Relaxed structures: PtPd2Ag3

The amount of Cu in PtPd2Ag3 was varied, by putting it in place of one Pd atom (next to 6 Ag and 6 Pd) in cells of 36 and 12 atoms. In each cell the atoms and the lattice relaxed.

PtPd2Ag3 (P-3m1), relaxed in SOGGA (VASP):
{"group": "P-3m1", "cell": {"a": 5.575, "c": 6.84}, "sites": [["Ag", "6i", 0.1677, 0.3353, 0.6665], ["Pd", "1a", 0, 0, 0], ["Pd", "3e", 0, 0.5, 0], ["Pt", "2d", "1/3", "2/3", 0.3204]]}

PtPd2Ag3 (P-3m1), relaxed in HSE06 (our DFT code):
{"group": "P-3m1", "cell": {"a": 5.683, "c": 6.941}, "sites": [["Ag", "6i", 0.168, 0.3361, 0.6671], ["Pd", "1a", 0, 0, 0], ["Pd", "3e", 0, 0.5, 0], ["Pt", "2d", "1/3", "2/3", 0.3195]]}

Cu substituting for Pd (next to 6 Ag and 6 Pd) in PtPd2Ag3 (P-3m1), 8.33% Cu, relaxed in r2SCAN (our DFT code):
{"group": "R-3", "cell": {"a": 9.787, "c": 20.781}, "sites": [["Ag", "18f", 0.0001, 0.8338, 0.1102], ["Ag", "18f", 0.0004, 0.8323, 0.7777], ["Ag", "18f", 0.0005, 0.1682, 0.5558], ["Cu", "3a", 0, 0, 0], ["Pd", "6c", 0, 0, 0.3333], ["Pd", "9e", 0, 0.5, 0], ["Pd", "18f", 0.0042, 0.5021, 0.6667], ["Pt", "18f", 0.0001, 0.3335, 0.4402]]}

Cu substituting for Pd (next to 6 Ag and 6 Pd) in PtPd2Ag3 (P-3m1), 8.33% Cu, relaxed in PBEsol (our DFT code):
{"group": "R-3", "cell": {"a": 9.694, "c": 20.568}, "sites": [["Ag", "18f", 0.0001, 0.8338, 0.1101], ["Ag", "18f", 0.0003, 0.8324, 0.7778], ["Ag", "18f", 0.0005, 0.1681, 0.5557], ["Cu", "3a", 0, 0, 0], ["Pd", "6c", 0, 0, 0.3332], ["Pd", "9e", 0, 0.5, 0], ["Pd", "18f", 0.0034, 0.5017, 0.6666], ["Pt", "18f", 0.0001, 0.3332, 0.7737]]}

Cu substituting for Pd (next to 6 Ag and 6 Pd) in PtPd2Ag3 (P-3m1), 8.33% Cu, relaxed in SOGGA (VASP):
{"group": "R-3", "cell": {"a": 9.648, "c": 20.464}, "sites": [["Ag", "18f", 0.0001, 0.8338, 0.1101], ["Ag", "18f", 0.0003, 0.8324, 0.7779], ["Ag", "18f", 0.0005, 0.168, 0.5557], ["Cu", "3a", 0, 0, 0], ["Pd", "6c", 0, 0, 0.3332], ["Pd", "9e", 0, 0.5, 0], ["Pd", "18f", 0.0031, 0.5015, 0.6666], ["Pt", "18f", 0.0001, 0.3331, 0.7738]]}

Cu substituting for Pd (next to 6 Ag and 6 Pd) in PtPd2Ag3 (P-3m1), 8.33% Cu, relaxed in HSE06 (our DFT code):
{"group": "R-3", "cell": {"a": 9.827, "c": 20.825}, "sites": [["Ag", "18f", 0, 0.8332, 0.1104], ["Ag", "18f", 0.0003, 0.8321, 0.7774], ["Ag", "18f", 0.0003, 0.1682, 0.556], ["Cu", "3a", 0, 0, 0], ["Pd", "6c", 0, 0, 0.3334], ["Pd", "9e", 0, 0.5, 0], ["Pd", "18f", 0.0041, 0.5022, 0.6667], ["Pt", "18f", 0.0001, 0.667, 0.8931]]}

Cu substituting for Pd (next to 6 Ag and 6 Pd) in PtPd2Ag3 (P-3m1), 25% Cu, relaxed in r2SCAN (our DFT code):
{"group": "P-3m1", "cell": {"a": 5.634, "c": 6.907}, "sites": [["Ag", "6i", 0.1664, 0.3329, 0.67], ["Cu", "1a", 0, 0, 0], ["Pd", "3e", 0, 0.5, 0], ["Pt", "2d", "1/3", "2/3", 0.3222]]}

Cu substituting for Pd (next to 6 Ag and 6 Pd) in PtPd2Ag3 (P-3m1), 25% Cu, relaxed in PBEsol (our DFT code):
{"group": "P-3m1", "cell": {"a": 5.578, "c": 6.848}, "sites": [["Ag", "6i", 0.1664, 0.3328, 0.6698], ["Cu", "1a", 0, 0, 0], ["Pd", "3e", 0, 0.5, 0], ["Pt", "2d", "1/3", "2/3", 0.3226]]}

Cu substituting for Pd (next to 6 Ag and 6 Pd) in PtPd2Ag3 (P-3m1), 25% Cu, relaxed in SOGGA (VASP):
{"group": "P-3m1", "cell": {"a": 5.552, "c": 6.814}, "sites": [["Ag", "6i", 0.1664, 0.3329, 0.6697], ["Cu", "1a", 0, 0, 0], ["Pd", "3e", 0, 0.5, 0], ["Pt", "2d", "1/3", "2/3", 0.3227]]}

Cu substituting for Pd (next to 6 Ag and 6 Pd) in PtPd2Ag3 (P-3m1), 25% Cu, relaxed in HSE06 (our DFT code):
{"group": "P-3m1", "cell": {"a": 5.662, "c": 6.92}, "sites": [["Ag", "6i", 0.1668, 0.3336, 0.6698], ["Cu", "1a", 0, 0, 0], ["Pd", "3e", 0, 0.5, 0], ["Pt", "2d", "1/3", "2/3", 0.3223]]}
